Computed properties of Ni2AuAgSn4 (C2/m)

The starting structure is that of NiAuSn2 (P-3m1), with 1/2 of the Au replaced by Ag in one ordered arrangement.

Our DFT code relaxed the cell in r2SCAN, with our DFT code's soft PAW datasets, plane waves to 500 eV, Gaussian smearing of 0.1 eV. That geometry also served for the hybrid HSE06 (our DFT code). A copy was also relaxed with PBEsol (our DFT code) and the machine-learned potential PET-OMat-S.

Computing times, on virtual CPUs of a shared AMD EPYC server
Method | k-points | One run
r2SCAN (our DFT code) | 10×10×10 | 2.5 min on 2 CPUs
r2SCAN (VASP) | 10×10×10 | not given
PBEsol (our DFT code) | 10×10×10 | 1.7 min on 2 CPUs
r2SCAN+rVV10 (our DFT code) | 10×10×10 | 84 s on 2 CPUs
HSE06 (our DFT code) | 10×10×10 | 1.9 min on 16 CPUs
PET-OMat-S | n/a | under 1 s on 1 CPU
One run is the wall time to compute the 8-atom cell from scratch, at fixed geometry with those k-points, plus any analysis of its bands, orbitals and charges, which differs between methods.

The properties listed below are for a state with no moment on Ni. HSE06 tends to make a metal's bands too wide and its moments too large, so a GGA is often nearer to measurement. The density of states is a broadened average over interpolated bands, and can be 20% or more from the value at the Fermi level itself.

The crystal is monoclinic (C2/m). Its primitive cell in POSCAR format:
Ni2AuAgSn4
1.0
0 4.1072 0
-2.4693 -2.0536 -5.9514
-6.4435 -2.0536 -0.04
Ni Ag Sn Au
2 1 4 1
Direct
0.249 0.2483 0.2496
0.751 0.7517 0.7504
0 0 0
0.1463 0.8117 0.4809
0.3516 0.6831 0.0202
0.6484 0.3169 0.9798
0.8537 0.1883 0.5191
0.5 0.5 0.5

Property | r2SCAN | HSE06 | PBEsol | PET-OMat-S
Formation energy (eV/atom) | −0.129 | n/a | −0.218 | −0.168
Volume per atom (Å³) | 19.64 | n/a | 19.26 | 20.26
Bulk modulus (GPa) | n/a | n/a | 106 | 82
Density of states at E_F (states/eV per atom) | 0.42 | 0.33 | 0.44 | n/a
Shear modulus (GPa) | n/a | n/a | 40 | 32
Debye temperature from elasticity (K) | n/a | n/a | 253 | 230
Highest phonon at Γ (cm⁻¹) | n/a | n/a | 222 | 219

It has no band gap in r2SCAN, and the states at the Fermi level are mainly Sn p and Ni d. It has none in HSE06 either.

At 0 K, PBEsol finds no imaginary vibration at the zone centre.